NiP2TiSe6 (C2)

NiP2TiSe6 was built from NiP2SnSe6 (C2; itself made from MnPS3 by substitution) by replacing Sn by Ti.

VASP relaxed the cell in rev-vdW-DF2, with PBE PAW potentials (P, Ti_sv, Ni, Se), a 500 eV cutoff, Gaussian smearing of 0.1 eV.

Computing times, on virtual CPUs of a shared server
Method | k-points | One run
rev-vdW-DF2 (VASP) | 5×5×5 | 3.1 min on 6 CPUs
One run is the wall time to compute the 10-atom cell from scratch, at fixed geometry with those k-points, plus any analysis of its bands, orbitals and charges, which differs between methods.

An atom moved by 0.9 Å as the cell relaxed, so its bonds may not be those that it was built with. A machine-learned potential finds that this structure, once disturbed, distorts and gains at least 11 meV per atom. The properties listed below are for a state with no moment on Ni. The formation energy's elemental references include orthorhombic P.

Band gap (eV): rev-vdW-DF2 gives 0.02
Formation energy (eV/atom): rev-vdW-DF2 gives −0.343
Volume per atom (Å³): rev-vdW-DF2 gives 22.65

The crystal is monoclinic (C2). Its primitive cell in extended XYZ format, in Å:
10
Lattice="3.0864 -5.4961 0.0451 3.0864 5.4961 0.0451 -1.9078 0 6.6493" pbc="T T T"
P 0.117 -0.095 1.111
P 4.148 -0.095 5.629
Ni 3.086 -0.932 0.045
Se 1.245 -2.025 1.457
Se 3.02 -2.025 5.283
Se 0.151 0.037 4.872
Se 4.114 0.037 1.867
Se 3.1 1.748 4.98
Se 1.165 1.748 1.759
Ti 3.086 1.604 0.045